Relaxed structures: Ga3AlO6

One point defect at a time was put into Ga3AlO6: O vacancy (site 5 of 6); O vacancy (site 6 of 6). The perfect cell has 30 atoms. Its lattice was held, and the atoms relaxed.

A neutral O vacancy (site 6 of 6) in Ga3AlO6 (Cm), 30-atom cell, relaxed in PBEsol (VASP):
29
Lattice="3.0247 -1.3536 5.6066 1.5123 -4.7448 -5.606 4.537 6.0984 -0.0006" pbc="T T T"
Ga 2.731 -3.128 -4.28
O 4.541 0.978 -4.141
O 2.994 -1.401 -3.19
O 5.961 2.672 -2.392
O 4.655 -3.405 -2.325
Ga 1.521 -1.54 -1.764
Ga 4.53 -1.545 -1.755
O 4.548 0.425 -1.41
O 7.596 0.491 -1.35
Al 3.046 1.346 -1.153
Al 4.59 -4.719 -1.143
Al 6.052 1.372 -1.13
O 3.023 -1.896 -0.585
O 6.055 -1.813 -0.569
O 4.535 4.264 -0.595
O 3.01 1.833 0.551
O 6.03 1.803 0.605
Ga 2.987 -1.333 1.162
Ga 6.035 -1.341 1.189
Ga 4.541 4.73 1.169
O 4.511 -0.383 1.484
O 1.485 -0.341 1.492
Ga 4.459 1.514 1.804
Ga 7.463 1.484 1.889
O 3.011 -2.704 2.442
O 4.551 3.407 2.473
O 6.039 1.32 3.237
Ga 6.041 3.274 3.887
O 4.566 -0.945 4.204
